Crystal record: PbSi3GeC5 (R3m)

This crystal was derived from PbSi4C5 (R3m; itself made from SiC by substitution) by replacing 25% of the Si by Ge in an ordered pattern.

Method
The DFT code relaxed the cell in PBEsol, with the DFT code's soft PAW datasets, plane waves to 420 eV, Gaussian smearing of 0.1 eV. That geometry also served for the hybrid HSE06. A copy was also relaxed with the machine-learned potential PET-OMat-S.

Computing times, on virtual CPUs of a shared Intel Xeon (Granite Rapids) server
Method | k-points | One run
PBEsol | 12×12×12 | 2.7 min on 2 CPUs
r2SCAN+rVV10 | 12×12×12 | 5 min on 1 CPU
HSE06 | 7×7×7 | 4.7 min on 4 CPUs
PET-OMat-S | n/a | under 1 s on 1 CPU
One run is the wall time to compute the 10-atom cell from scratch, at fixed geometry with those k-points, plus any analysis of its bands, orbitals and charges, which differs between methods.

The HSE06 k-mesh misses a band edge, which was reached by a step of 0.25 eV along the PBEsol bands. Spin-orbit coupling is left out of the properties listed below, though the crystal holds Pb. The formation energy's elemental references include diamond-cubic C.

Properties
Method | Band gap (eV) | Formation energy (eV/atom) | Volume per atom (Å³) | Bulk modulus (GPa)
PBEsol | 0.10 | 0.356 | 12.04 | n/a
HSE06 | 0.86 | n/a | n/a | n/a
PET-OMat-S | n/a | 0.362 | 12.29 | 163

The tight-binding model GFN1-xTB disagrees on the band gap, giving 1.59 eV.

Stability
At 0 K, PET-OMat-S finds no imaginary vibration at the zone centre. In PBEsol it is unstable against its elements.

Structure
data_PbSi3GeC5
_symmetry_space_group_name_H-M 'R3m'
_symmetry_Int_Tables_number 160
_cell_length_a 3.228
_cell_length_b 3.228
_cell_length_c 40.013
_cell_angle_alpha 90
_cell_angle_beta 90
_cell_angle_gamma 120
loop_
_atom_site_label
_atom_site_fract_x
_atom_site_fract_y
_atom_site_fract_z
C1 0 0 0.0022
C2 0 0 0.4021
C3 0 0 0.7973
C4 0 0 0.1918
C5 0 0 0.6083
Ge1 0 0 0.0518
Si1 0 0 0.4489
Si2 0 0 0.8445
Si3 0 0 0.654
Pb1 0 0 0.2491